Computed properties of Na2SnGeI6 (R3)

This crystal was modelled from Ag2SnGeBr6 (R3) by replacing Ag by Na, then replacing Br by I.

PBEsol: plane-wave DFT, gave the structure
HSE06: hybrid DFT, relaxed for itself
PET-MAD-S 1.6: machine-learned potential, relaxed for itself

Computing times, on virtual CPUs of a shared AMD EPYC server
Method | k-points | One run
PBEsol | 4×4×4 | 47 s on 1 CPU
r2SCAN | 4×4×4 | 42 s on 1 CPU
HSE06 | 2×2×2 | 60 s on 1 CPU
HISS | 2×2×2 | 71 s on 1 CPU
PET-MAD-S 1.6 | n/a | under 1 s on 1 CPU
One run is the wall time to compute the 10-atom cell from scratch, at fixed geometry with those k-points, plus any analysis of its bands, orbitals and charges, which differs between methods. Semilocal runs correct the energies, forces and stresses of HSE06 and HISS for a coarse k-mesh, and a single run's time leaves them out.

Spin-orbit coupling is left out of the properties listed below, though the crystal holds I. The formation energy's elemental references include the I2 molecule. The HSE06 k-mesh is coarse, which can put its gap about 0.05 eV off. A review of the runs doubts the band gap and volume per atom from r2SCAN, as this method may have relaxed the cell to another structure than the given one.

The crystal is trigonal (R3). Its primitive cell in POSCAR format:
Na2SnGeI6
1.0
-7.038 -2.2545 3.9049
-7.038 4.509 0
-7.038 -2.2545 -3.9049
Ge I Na Sn
1 6 2 1
Direct
0.3156 0.3156 0.3156
0.2082 0.5712 0.936
0.5712 0.936 0.2082
0.936 0.2082 0.5712
0.4185 0.0893 0.6958
0.0893 0.6958 0.4185
0.6958 0.4185 0.0893
0.0024 0.0024 0.0024
0.5059 0.5059 0.5059
0.8139 0.8139 0.8139

Na has 6 I at 3.15 to 3.24 Å; Sn has 6 I at 3.12 to 3.15 Å; Ge has 6 I at 2.97 to 2.98 Å.

At 0 K, PBEsol finds no imaginary vibration at the zone centre, though r2SCAN in a DFT program finds a vibration that is very soft or unstable.

Property | PBEsol | HSE06 | PET-MAD-S 1.6
Band gap (eV) | 1.21 | 2.66 | n/a
Formation energy (eV/atom) | −0.914 | −0.879 | −0.961
Volume per atom (Å³) | 37.18 | 41.78 | 40.00
Bulk modulus (GPa) | 19 | 5 | 6
Harmonic-mean hole mass (m_e) | 0.21 | 0.43 | n/a

In PBEsol the gap is direct; the valence edge is mainly I p; the conduction edge is mainly Sn p and Ge p.